Monoclinic ZnInSnN3 from first principles

This crystal was modelled from ZnInGeN3 (Cc; itself made from InGa2N3 by substitution) by replacing Ge by Sn.

How was it computed?
Structure relaxed by HSE06 in the program VASP. Relaxed separately: r2SCAN (VASP) and the machine-learned potential PET-OMAD-S.

Computing times, on virtual CPUs of a shared Intel Xeon server
Method | k-points | One run
HSE06 (VASP) | 3×3×3 | 9.2 min on 16 CPUs
r2SCAN (VASP) | 5×5×5 | 3.7 min on 6 CPUs
r2SCAN+rVV10 (VASP) | 5×5×5 | 14 min on 4 CPUs
LMBJ (VASP) | 5×5×5 | 4.2 min on 2 CPUs
PBE0 (VASP) | 3×3×3 | 3.7 min on 16 CPUs
PET-OMAD-S | n/a | under 1 s on 1 CPU
One run is the wall time to compute the 12-atom cell from scratch, at fixed geometry with those k-points, plus any analysis of its bands, orbitals and charges, which differs between methods. Semilocal runs correct the energies, forces and stresses of HSE06 (VASP) for a coarse k-mesh, and a single run's time leaves them out.

The HSE06 k-mesh is coarse, which can put its gap about 0.05 eV off.

Where are the atoms?
data_ZnInSnN3
_symmetry_space_group_name_H-M 'Cc'
_symmetry_Int_Tables_number 9
_cell_length_a 10.329
_cell_length_b 5.935
_cell_length_c 5.544
_cell_angle_alpha 90
_cell_angle_beta 90.04
_cell_angle_gamma 90
loop_
_atom_site_label
_atom_site_fract_x
_atom_site_fract_y
_atom_site_fract_z
N1 0.1721 0.1605 0.8642
N2 0.3291 0.3418 0.3653
N3 0.4989 0.1759 0.8819
Zn1 0.1661 0.1603 0.4951
Sn1 0.3298 0.6727 0.4895
In1 0.004 0.6721 0.4919

Zn has 4 N at 2.04 to 2.13 Å; In has 4 N at 2.12 to 2.18 Å; Sn has 4 N at 2.03 to 2.08 Å.

What does the calculation predict?
Property | HSE06 | r2SCAN | PET-OMAD-S
Band gap (eV) | 1.12 | 0.30 | n/a
Formation energy (eV/atom) | 0.012 | −0.111 | −0.049
Volume per atom (Å³) | 14.16 | 14.22 | 14.11
Bulk modulus (GPa) | n/a | n/a | 136
Harmonic-mean electron mass (m_e) | 0.103 | 0.044 | n/a
Harmonic-mean hole mass (m_e) | 0.34 | 0.17 | n/a

In HSE06 the valence edge is mainly N p. PBE0 typically makes a semiconductor's gap 0.5 eV too wide. The hybrid PBE0 in the program VASP disagrees on the band gap, giving 1.76 eV. PBEsol in the program VASP disagrees on the band gap, giving 0.00 eV.

What is known of its stability?
At 0 K, PET-OMAD-S finds no imaginary vibration at the zone centre.